Relaxed structures: LuAlO3

In LuAlO3, one Lu atom in 7 was replaced by Ti, Zn or Sn. All runs used one cell of 35 atoms, in which the atoms and the lattice relaxed.

Ti substituting for Lu in LuAlO3 (R3m), 1 in 7, spin-polarized, relaxed in PBE (VASP):
{"group": "R3", "cell": {"a": 8.86, "c": 17.635}, "sites": [["Al", "3a", 0, 0, 0.5494], ["Al", "9b", 0.0475, 0.2374, 0.2177], ["Al", "9b", 0.1486, 0.714, 0.5502], ["Lu", "9b", 0.0514, 0.2417, 0.712], ["Lu", "9b", 0.1415, 0.718, 0.0439], ["O", "3a", 0, 0, 0.4453], ["O", "3a", 0, 0, 0.6556], ["O", "3a", 0, 0, 0.8795], ["O", "9b", 0.0456, 0.229, 0.1133], ["O", "9b", 0.0503, 0.2415, 0.5568], ["O", "9b", 0.0504, 0.2396, 0.3229], ["O", "9b", 0.139, 0.7159, 0.8925], ["O", "9b", 0.14, 0.7154, 0.4443], ["O", "9b", 0.1628, 0.7114, 0.6585], ["Ti", "3a", 0, 0, 0.0547]]}

Zn substituting for Lu in LuAlO3 (R3m), 1 in 7, spin-polarized, relaxed in PBE (VASP):
{"group": "R3", "cell": {"a": 8.858, "c": 17.718}, "sites": [["Al", "3a", 0, 0, 0.4069], ["Al", "9b", 0.0476, 0.2374, 0.0747], ["Al", "9b", 0.1446, 0.7136, 0.4078], ["Lu", "9b", 0.0528, 0.2436, 0.5696], ["Lu", "9b", 0.1417, 0.7195, 0.9023], ["O", "3a", 0, 0, 0.3027], ["O", "3a", 0, 0, 0.5131], ["O", "3a", 0, 0, 0.7379], ["O", "9b", 0.0473, 0.2377, 0.9717], ["O", "9b", 0.0496, 0.2392, 0.4133], ["O", "9b", 0.0502, 0.2397, 0.1798], ["O", "9b", 0.1409, 0.7148, 0.3025], ["O", "9b", 0.1414, 0.715, 0.7481], ["O", "9b", 0.1556, 0.7124, 0.5133], ["Zn", "3a", 0, 0, 0.9111]]}

Sn substituting for Lu in LuAlO3 (R3m), 1 in 7, spin-polarized, relaxed in PBE (VASP):
{"group": "R3", "cell": {"a": 8.951, "c": 17.697}, "sites": [["Al", "3a", 0, 0, 0.5925], ["Al", "9b", 0.0451, 0.8121, 0.2605], ["Al", "9b", 0.1405, 0.4266, 0.5913], ["Lu", "9b", 0.0476, 0.8094, 0.7645], ["Lu", "9b", 0.1438, 0.4277, 0.0997], ["O", "3a", 0, 0, 0.2611], ["O", "3a", 0, 0, 0.4868], ["O", "3a", 0, 0, 0.6966], ["O", "9b", 0.0422, 0.8185, 0.1522], ["O", "9b", 0.0476, 0.8073, 0.3658], ["O", "9b", 0.0479, 0.8083, 0.9199], ["O", "9b", 0.1288, 0.4121, 0.6945], ["O", "9b", 0.1437, 0.429, 0.4871], ["O", "9b", 0.1467, 0.426, 0.2501], ["Sn", "3a", 0, 0, 0.0851]]}
